Relaxed structures: Al2TaNbN4O2

In Al2TaNbN4O2, one N atom in 12 (site 3 of 4) was replaced by C, Si or S. All runs used one cell of 30 atoms, in which the atoms and the lattice relaxed.

C substituting for N (site 3 of 4) in Al2TaNbN4O2 (P1), 1 in 12, spin-polarized, relaxed in PBEsol:
30
Lattice="-4.9075 -3.0631 5.3873 -5.0081 3.0564 -5.4853 -0.0567 -6.0834 -5.4159" pbc="T T T"
O -5.131 -1.831 -9.64
O -5.069 -4.207 -6.939
Nb -3.248 -3.981 -6.716
Al -6.798 -3.898 -6.742
N -7.207 -3.743 -4.93
N -2.781 -3.819 -4.823
O -5.022 -1.833 -4.21
Al -1.844 -5.235 -3.978
Ta -8.22 -5.046 -3.976
Al -6.734 -2.181 -4.025
Ta -3.21 -2.111 -3.986
N -2.273 -5.396 -2.169
N -7.21 -2.359 -2.231
N -2.24 0.699 -2.153
N -7.666 0.777 -2.198
N -7.7 -5.31 -2.103
N -2.717 -2.296 -2.106
O -5.008 -4.215 -1.496
Nb -8.162 -0.938 -1.402
Nb -3.19 -4.005 -1.276
Al -6.737 -3.901 -1.284
Al -1.791 -0.87 -1.26
N -7.144 -3.797 0.529
N -2.22 -0.714 0.537
N -2.683 -3.83 0.606
C -7.666 -0.736 0.573
O -4.972 -1.896 1.211
Al -6.687 -2.235 1.432
Ta -3.151 -2.116 1.417
O -4.969 -4.262 3.954

Si substituting for N (site 3 of 4) in Al2TaNbN4O2 (P1), 1 in 12, spin-polarized, relaxed in PBEsol:
30
Lattice="-4.9042 -3.068 5.4738 -5.1237 3.1851 -5.6134 -0.0048 -6.0203 -5.4142" pbc="T T T"
O -5.143 -4.06 -6.968
Nb -3.31 -3.886 -6.774
Al -6.885 -3.767 -6.849
N -7.373 -3.541 -5.08
N -2.862 -3.781 -4.855
Al -6.725 -2.042 -4.195
O -5.019 -1.709 -4.185
Al -1.841 -5.124 -3.976
Ta -3.205 -2.069 -4.002
O -0.187 -4.469 -3.909
Ta -8.427 -4.271 -3.648
N -7.452 -2.553 -2.481
N -7.664 0.792 -2.344
N -2.318 -5.418 -2.186
N -2.29 0.719 -2.151
N -2.708 -2.299 -2.123
N -7.772 -5.213 -1.99
Nb -8.331 -0.93 -1.725
O -5.013 -4.106 -1.459
Nb -3.175 -4 -1.278
Al -1.813 -0.842 -1.282
Al -6.737 -3.859 -1.216
N -2.086 -0.703 0.538
N -7.079 -3.793 0.605
N -2.545 -3.818 0.572
Si -7.857 -0.503 0.644
O -4.847 -1.951 1.291
Ta -3.014 -2.125 1.416
Al -6.555 -2.29 1.572
O -5.021 -4.214 3.769
